Relaxed structures: Ba5Bi2O2

In Ba5Bi2O2, every Ba atom was replaced by Ca or Pb. Each began in the structure of Ba5Bi2O2, and the atoms and the lattice relaxed within its symmetry.

Ba5Bi2O2 (P4/mmm), relaxed in PBEsol (VASP):
{"group": "P4/mmm", "cell": {"a": 5.318, "c": 10.532}, "sites": [["Ba", "1a", 0, 0, 0], ["Ba", "4i", 0, 0.5, 0.2799], ["Bi", "1c", 0.5, 0.5, 0], ["Bi", "1d", 0.5, 0.5, 0.5], ["O", "2g", 0, 0, 0.2409]]}

Ba5Bi2O2 (P4/mmm), relaxed in SCAN (VASP):
{"group": "P4/mmm", "cell": {"a": 5.38, "c": 10.642}, "sites": [["Ba", "1a", 0, 0, 0], ["Ba", "4i", 0, 0.5, 0.2799], ["Bi", "1c", 0.5, 0.5, 0], ["Bi", "1d", 0.5, 0.5, 0.5], ["O", "2g", 0, 0, 0.2405]]}

Ba5Bi2O2 (P4/mmm), relaxed in MS-B86bl (VASP):
{"group": "P4/mmm", "cell": {"a": 5.43, "c": 10.701}, "sites": [["Ba", "1a", 0, 0, 0], ["Ba", "4i", 0, 0.5, 0.2805], ["Bi", "1c", 0.5, 0.5, 0], ["Bi", "1d", 0.5, 0.5, 0.5], ["O", "2g", 0, 0, 0.2403]]}

Ba5Bi2O2 (P4/mmm), relaxed in TPSSh (VASP):
{"group": "P4/mmm", "cell": {"a": 5.383, "c": 10.652}, "sites": [["Ba", "1a", 0, 0, 0], ["Ba", "4i", 0, 0.5, 0.2797], ["Bi", "1c", 0.5, 0.5, 0], ["Bi", "1d", 0.5, 0.5, 0.5], ["O", "2g", 0, 0, 0.2403]]}

Ca5Bi2O2 (P4/mmm), relaxed in PBEsol (VASP):
{"group": "P4/mmm", "cell": {"a": 4.741, "c": 9.436}, "sites": [["Bi", "1c", 0.5, 0.5, 0], ["Bi", "1d", 0.5, 0.5, 0.5], ["Ca", "1a", 0, 0, 0], ["Ca", "4i", 0, 0.5, 0.2767], ["O", "2g", 0, 0, 0.2384]]}

Ca5Bi2O2 (P4/mmm), relaxed in SCAN (VASP):
{"group": "P4/mmm", "cell": {"a": 4.764, "c": 9.498}, "sites": [["Bi", "1c", 0.5, 0.5, 0], ["Bi", "1d", 0.5, 0.5, 0.5], ["Ca", "1a", 0, 0, 0], ["Ca", "4i", 0, 0.5, 0.2772], ["O", "2g", 0, 0, 0.2381]]}

Ca5Bi2O2 (P4/mmm), relaxed in MS-B86bl (VASP):
{"group": "P4/mmm", "cell": {"a": 4.849, "c": 9.607}, "sites": [["Bi", "1c", 0.5, 0.5, 0], ["Bi", "1d", 0.5, 0.5, 0.5], ["Ca", "1a", 0, 0, 0], ["Ca", "4i", 0, 0.5, 0.2772], ["O", "2g", 0, 0, 0.2383]]}

Ca5Bi2O2 (P4/mmm), relaxed in TPSSh (VASP):
{"group": "P4/mmm", "cell": {"a": 4.792, "c": 9.53}, "sites": [["Bi", "1c", 0.5, 0.5, 0], ["Bi", "1d", 0.5, 0.5, 0.5], ["Ca", "1a", 0, 0, 0], ["Ca", "4i", 0, 0.5, 0.2768], ["O", "2g", 0, 0, 0.2379]]}

Pb5Bi2O2 (P4/mmm), unstable to distortion according to a learned potential, relaxed in PBEsol (VASP):
{"group": "P4/mmm", "cell": {"a": 4.956, "c": 9.614}, "sites": [["Bi", "1c", 0.5, 0.5, 0], ["Bi", "1d", 0.5, 0.5, 0.5], ["O", "2g", 0, 0, 0.2583], ["Pb", "1a", 0, 0, 0], ["Pb", "4i", 0, 0.5, 0.2756]]}

Pb5Bi2O2 (P4/mmm), unstable to distortion according to a learned potential, relaxed in SCAN (VASP):
{"group": "P4/mmm", "cell": {"a": 4.964, "c": 9.699}, "sites": [["Bi", "1c", 0.5, 0.5, 0], ["Bi", "1d", 0.5, 0.5, 0.5], ["O", "2g", 0, 0, 0.256], ["Pb", "1a", 0, 0, 0], ["Pb", "4i", 0, 0.5, 0.277]]}

Pb5Bi2O2 (P4/mmm), unstable to distortion according to a learned potential, relaxed in MS-B86bl (VASP):
{"group": "P4/mmm", "cell": {"a": 5.005, "c": 9.69}, "sites": [["Bi", "1c", 0.5, 0.5, 0], ["Bi", "1d", 0.5, 0.5, 0.5], ["O", "2g", 0, 0, 0.2588], ["Pb", "1a", 0, 0, 0], ["Pb", "4i", 0, 0.5, 0.2765]]}

Pb5Bi2O2 (P4/mmm), held on the lattice of Ba5Bi2O2, relaxed in r2SCAN (VASP):
{"group": "P4/mmm", "cell": {"a": 5.392, "c": 10.663}, "sites": [["Bi", "1c", 0.5, 0.5, 0], ["Bi", "1d", 0.5, 0.5, 0.5], ["O", "2g", 0, 0, 0.2374], ["Pb", "1a", 0, 0, 0], ["Pb", "4i", 0, 0.5, 0.2721]]}

Pb5Bi2O2 (P4/mmm), held on the lattice of Ba5Bi2O2, relaxed in PBEsol (VASP):
{"group": "P4/mmm", "cell": {"a": 5.317, "c": 10.541}, "sites": [["Bi", "1c", 0.5, 0.5, 0], ["Bi", "1d", 0.5, 0.5, 0.5], ["O", "2g", 0, 0, 0.239], ["Pb", "1a", 0, 0, 0], ["Pb", "4i", 0, 0.5, 0.2709]]}

Pb5Bi2O2 (P4/mmm), held on the lattice of Ba5Bi2O2, relaxed in SCAN (VASP):
{"group": "P4/mmm", "cell": {"a": 5.381, "c": 10.642}, "sites": [["Bi", "1c", 0.5, 0.5, 0], ["Bi", "1d", 0.5, 0.5, 0.5], ["O", "2g", 0, 0, 0.237], ["Pb", "1a", 0, 0, 0], ["Pb", "4i", 0, 0.5, 0.2718]]}

Pb5Bi2O2 (P4/mmm), held on the lattice of Ba5Bi2O2, relaxed in MS-B86bl (VASP):
{"group": "P4/mmm", "cell": {"a": 5.431, "c": 10.703}, "sites": [["Bi", "1c", 0.5, 0.5, 0], ["Bi", "1d", 0.5, 0.5, 0.5], ["O", "2g", 0, 0, 0.2374], ["Pb", "1a", 0, 0, 0], ["Pb", "4i", 0, 0.5, 0.2711]]}
